Relaxed structures: SiC

In SiC, one Si atom in 20 (site 5 of 5) was replaced by Ru, Rh or Ir. All runs used one cell of 40 atoms, in which the atoms and the lattice relaxed.

Ru substituting for Si (site 5 of 5) in SiC (P3m1), 1 in 20, relaxed in r2SCAN (VASP):
{"group": "P3m1", "cell": {"a": 6.18, "c": 12.656}, "sites": [["C", "1a", 0, 0, 0.0405], ["C", "1b", "1/3", "2/3", 0.2498], ["C", "1b", "1/3", "2/3", 0.649], ["C", "1c", "2/3", "1/3", 0.4523], ["C", "1c", "2/3", "1/3", 0.8502], ["C", "3d", 0.0004, 0.5002, 0.0495], ["C", "3d", 0.1668, 0.3336, 0.4499], ["C", "3d", 0.1675, 0.3349, 0.8486], ["C", "3d", 0.3331, 0.1665, 0.65], ["C", "3d", 0.3469, 0.1735, 0.2527], ["Ru", "1a", 0, 0, 0.199], ["Si", "1b", "1/3", "2/3", 0.3997], ["Si", "1b", "1/3", "2/3", 0.7983], ["Si", "1c", "2/3", "1/3", 0.0002], ["Si", "1c", "2/3", "1/3", 0.6012], ["Si", "3d", 0.0019, 0.5009, 0.1993], ["Si", "3d", 0.1668, 0.3335, 0.5999], ["Si", "3d", 0.1678, 0.3357, 0.9981], ["Si", "3d", 0.3333, 0.1666, 0.7999], ["Si", "3d", 0.3346, 0.1673, 0.4018]]}

Ru substituting for Si (site 5 of 5) in SiC (P3m1), 1 in 20, relaxed in PBEsol (ABINIT):
{"group": "P3m1", "cell": {"a": 6.176, "c": 12.646}, "sites": [["C", "1a", 0, 0, 0.0414], ["C", "1b", "1/3", "2/3", 0.25], ["C", "1b", "1/3", "2/3", 0.649], ["C", "1c", "2/3", "1/3", 0.4519], ["C", "1c", "2/3", "1/3", 0.8503], ["C", "3d", 0.0004, 0.5002, 0.0495], ["C", "3d", 0.1669, 0.3337, 0.4499], ["C", "3d", 0.1674, 0.3348, 0.8487], ["C", "3d", 0.3331, 0.1665, 0.65], ["C", "3d", 0.345, 0.1725, 0.2523], ["Ru", "1a", 0, 0, 0.1988], ["Si", "1b", "1/3", "2/3", 0.3997], ["Si", "1b", "1/3", "2/3", 0.7984], ["Si", "1c", "2/3", "1/3", 0.0002], ["Si", "1c", "2/3", "1/3", 0.6012], ["Si", "3d", 0.0025, 0.5012, 0.1991], ["Si", "3d", 0.1668, 0.3335, 0.5999], ["Si", "3d", 0.1679, 0.3358, 0.9983], ["Si", "3d", 0.3333, 0.1667, 0.7999], ["Si", "3d", 0.3341, 0.1671, 0.4017]]}

Rh substituting for Si (site 5 of 5) in SiC (P3m1), 1 in 20, spin-polarized, relaxed in r2SCAN (VASP):
{"group": "P3m1", "cell": {"a": 6.18, "c": 12.646}, "sites": [["C", "1a", 0, 0, 0.0403], ["C", "1b", "1/3", "2/3", 0.2496], ["C", "1b", "1/3", "2/3", 0.6491], ["C", "1c", "2/3", "1/3", 0.4528], ["C", "1c", "2/3", "1/3", 0.8501], ["C", "3d", 0.0003, 0.5001, 0.0491], ["C", "3d", 0.1668, 0.3337, 0.4495], ["C", "3d", 0.1673, 0.3345, 0.849], ["C", "3d", 0.3328, 0.1664, 0.6501], ["C", "3d", 0.3528, 0.1764, 0.2525], ["Rh", "1a", 0, 0, 0.2009], ["Si", "1b", "1/3", "2/3", 0.3994], ["Si", "1b", "1/3", "2/3", 0.7988], ["Si", "1c", "2/3", "1/3", 0.6017], ["Si", "1c", "2/3", "1/3", 0.9999], ["Si", "3d", 0.0025, 0.5012, 0.1985], ["Si", "3d", 0.1667, 0.3335, 0.5998], ["Si", "3d", 0.1678, 0.3356, 0.9988], ["Si", "3d", 0.3331, 0.1666, 0.8], ["Si", "3d", 0.335, 0.1675, 0.4016]]}

Rh substituting for Si (site 5 of 5) in SiC (P3m1), 1 in 20, spin-polarized, relaxed in PBEsol (ABINIT):
{"group": "P3m1", "cell": {"a": 6.178, "c": 12.63}, "sites": [["C", "1a", 0, 0, 0.0417], ["C", "1b", "1/3", "2/3", 0.2497], ["C", "1b", "1/3", "2/3", 0.6492], ["C", "1c", "2/3", "1/3", 0.4522], ["C", "1c", "2/3", "1/3", 0.8501], ["C", "3d", 0.0002, 0.5001, 0.0491], ["C", "3d", 0.1669, 0.3337, 0.4495], ["C", "3d", 0.1671, 0.3342, 0.8491], ["C", "3d", 0.3328, 0.1664, 0.6501], ["C", "3d", 0.3511, 0.1756, 0.2518], ["Rh", "1a", 0, 0, 0.2014], ["Si", "1b", "1/3", "2/3", 0.3994], ["Si", "1b", "1/3", "2/3", 0.799], ["Si", "1c", "2/3", "1/3", 0.6015], ["Si", "1c", "2/3", "1/3", 0], ["Si", "3d", 0.003, 0.5015, 0.1983], ["Si", "3d", 0.1667, 0.3335, 0.5998], ["Si", "3d", 0.1678, 0.3356, 0.9991], ["Si", "3d", 0.3331, 0.1666, 0.8001], ["Si", "3d", 0.3345, 0.1673, 0.4013]]}

Ir substituting for Si (site 5 of 5) in SiC (P3m1), 1 in 20, spin-polarized, relaxed in r2SCAN (VASP):
{"group": "P3m1", "cell": {"a": 6.186, "c": 12.656}, "sites": [["C", "1a", 0, 0, 0.0398], ["C", "1b", "1/3", "2/3", 0.2497], ["C", "1b", "1/3", "2/3", 0.649], ["C", "1c", "2/3", "1/3", 0.4531], ["C", "1c", "2/3", "1/3", 0.8501], ["C", "3d", 0.0003, 0.5001, 0.0491], ["C", "3d", 0.1668, 0.3337, 0.4496], ["C", "3d", 0.1674, 0.3347, 0.8487], ["C", "3d", 0.3328, 0.1664, 0.6501], ["C", "3d", 0.3525, 0.1762, 0.2527], ["Ir", "1a", 0, 0, 0.201], ["Si", "1b", "1/3", "2/3", 0.3995], ["Si", "1b", "1/3", "2/3", 0.7985], ["Si", "1c", "2/3", "1/3", 0.6018], ["Si", "1c", "2/3", "1/3", 0], ["Si", "3d", 0.0025, 0.5013, 0.1985], ["Si", "3d", 0.1668, 0.3335, 0.5999], ["Si", "3d", 0.168, 0.336, 0.9983], ["Si", "3d", 0.3331, 0.1666, 0.8], ["Si", "3d", 0.3354, 0.1677, 0.4021]]}

Ir substituting for Si (site 5 of 5) in SiC (P3m1), 1 in 20, spin-polarized, relaxed in PBEsol (ABINIT):
{"group": "P3m1", "cell": {"a": 6.182, "c": 12.646}, "sites": [["C", "1a", 0, 0, 0.0407], ["C", "1b", "1/3", "2/3", 0.2499], ["C", "1b", "1/3", "2/3", 0.649], ["C", "1c", "2/3", "1/3", 0.4526], ["C", "1c", "2/3", "1/3", 0.8501], ["C", "3d", 0.0002, 0.5001, 0.0491], ["C", "3d", 0.1669, 0.3338, 0.4497], ["C", "3d", 0.1673, 0.3346, 0.8488], ["C", "3d", 0.3329, 0.1664, 0.6501], ["C", "3d", 0.3502, 0.1751, 0.2523], ["Ir", "1a", 0, 0, 0.2009], ["Si", "1b", "1/3", "2/3", 0.3996], ["Si", "1b", "1/3", "2/3", 0.7986], ["Si", "1c", "2/3", "1/3", 0], ["Si", "1c", "2/3", "1/3", 0.6017], ["Si", "3d", 0.0031, 0.5016, 0.1983], ["Si", "3d", 0.1668, 0.3335, 0.5999], ["Si", "3d", 0.168, 0.3359, 0.9985], ["Si", "3d", 0.3332, 0.1666, 0.8], ["Si", "3d", 0.3348, 0.1674, 0.4019]]}
